Relaxed structures: TiSnS3Se

Sheets with different numbers of (100) layers were taken from layered TiSnS3Se, stacked as in the bulk. Indices refer to the conventional cell of the ordered crystal (Pm). Each sheet stands free in vacuum, and its atoms and in-plane lattice relaxed.

TiSnS3Se (Pm), relaxed in r2SCAN+rVV10 (VASP):
{"group": "Pm", "cell": {"a": 5.895, "b": 3.571, "c": 6.331, "beta": 91.18}, "sites": [["S", "1a", 0.2478, 0, 0.6789], ["S", "1b", 0.2369, 0.5, 0.1581], ["S", "1b", 0.7692, 0.5, 0.8473], ["Se", "1a", 0.7355, 0, 0.3171], ["Sn", "1b", 0.0011, 0.5, 0.5038], ["Ti", "1a", 0.0095, 0, 0.9948]]}

A sheet of TiSnS3Se (Pm), 1 layer, relaxed in PBE+D3(BJ) (VASP):
6
Lattice="6.3638 0 0 0 3.4978 0 0 0 16.0491" pbc="T T F"
S 4.307 0 6.493
S 1.04 1.749 6.558
Ti 6.314 0 7.828
Sn 3.236 1.749 8.037
S 5.44 1.749 9.346
Se 1.936 0 9.602

A sheet of TiSnS3Se (Pm), 2 layers, relaxed in PBE+D3(BJ) (VASP):
12
Lattice="6.3615 0 0 0 3.5047 0 0 0 21.7034" pbc="T T F"
S 4.346 0 6.415
S 1.037 1.752 6.489
Ti 6.345 0 7.808
Sn 3.248 1.752 7.916
S 5.453 1.752 9.28
Se 2.004 0 9.506
S 4.384 0 12.218
S 1.1 1.752 12.301
Ti 0.016 0 13.562
Sn 3.319 1.752 13.763
S 5.513 1.752 15.082
Se 2.019 0 15.315

A sheet of TiSnS3Se (Pm), 2 layers, relaxed in r2SCAN+rVV10 (VASP):
12
Lattice="6.3212 0 0 0 3.5655 0 0 0 21.7034" pbc="T T F"
S 4.266 0 6.359
S 0.996 1.783 6.412
Ti 6.309 0 7.749
Sn 3.199 1.783 7.818
S 5.404 1.783 9.174
Se 2.052 0 9.387
S 4.33 0 12.335
S 1.074 1.783 12.39
Ti 0.042 0 13.692
Sn 3.281 1.783 13.827
S 5.48 1.783 15.145
Se 2.105 0 15.365
